Tetragonal Hf2Ir2Co2GaAl from first principles

Hf2Ir2Co2GaAl was built from Hf2Ir2Co2InAl (P-4m2) by replacing In by Ga.

How was it computed?
PBEsol: plane-wave DFT (VASP), gave the structure
PET-OMat-S: machine-learned potential, relaxed for itself
SCAN: meta-GGA DFT (GPAW), at the PBEsol geometry

Computing times, on virtual CPUs of a shared Intel Xeon server
Method | k-points | One run
PBEsol (VASP) | 9×9×6 | not given
SCAN (GPAW) | 9×9×6 | 6.2 min on 8 CPUs
PET-OMat-S | n/a | under 1 s on 1 CPU
PBEsol+DMFT (w2dynamics) | 10×10×6 | not given
One run is the wall time to compute the 8-atom cell from scratch, at fixed geometry with those k-points, plus any analysis of its bands, orbitals and charges, which differs between methods. DMFT's k-points and times are for primitive cells, which can have fewer atoms, and one run covers its bands and all the iterations of its loop.

The anisotropy is the energy with the spins across an axis, as a mean over such directions, less that with them along it. Here that axis is the crystal's main axis of symmetry. It is the spin-orbit part alone, with no dipolar or shape energy, for a perfectly ordered crystal at 0 K, from the magnetic force theorem on a finer k-mesh than the one listed (in the first method, 15×15×11). In tests on 17 metals, PBEsol gave the measured sign for 16, but came within a factor of two for only 10. Bulk Hf2Ir2Co2GaAl was computed with parallel spins. At its relaxed geometry under PBEsol, one antiparallel start ends about 30 meV per magnetic atom higher, and no other order was tried.

Where are the atoms?
The crystal is tetragonal (P-4m2). Its primitive cell in extended XYZ format, in Å:
8
Lattice="4.3366 0 0 0 4.3366 0 0 0 6.1553" pbc="T T T"
Al 0 0 3.078
Co 0 2.168 1.541
Co 2.168 0 4.614
Ga 2.168 2.168 0
Hf 0 0 0
Hf 2.168 2.168 3.078
Ir 0 2.168 4.599
Ir 2.168 0 1.557

What is known of its stability?
At 0 K, PET-OMat-S finds no imaginary vibration in a supercell of 64 atoms.

What does the calculation predict?
Property | PBEsol | PET-OMat-S | SCAN
Formation energy (eV/atom) | −0.728 | −0.717 | n/a
Spin moment per atom (μB) | 0.24 | n/a | 0.25
Volume per atom (Å³) | 14.47 | 15.01 | n/a
Magnetocrystalline anisotropy (positive for an easy axis), in meV/atom | −0.021 | n/a | n/a

It has no band gap in PBEsol, and the states at the Fermi level are mainly Co d and Ir d. Dynamical mean-field theory (PBEsol+DMFT in w2dynamics; U = 7.3 eV and J = 0.88 eV on Co d) describes the paramagnet at 600 K. Such results depend on U and J. The paramagnet is a metal whose quasiparticles are damped, so its mass enhancement is rough. It has a mass enhancement of 2.2 and no large unscreened d moment.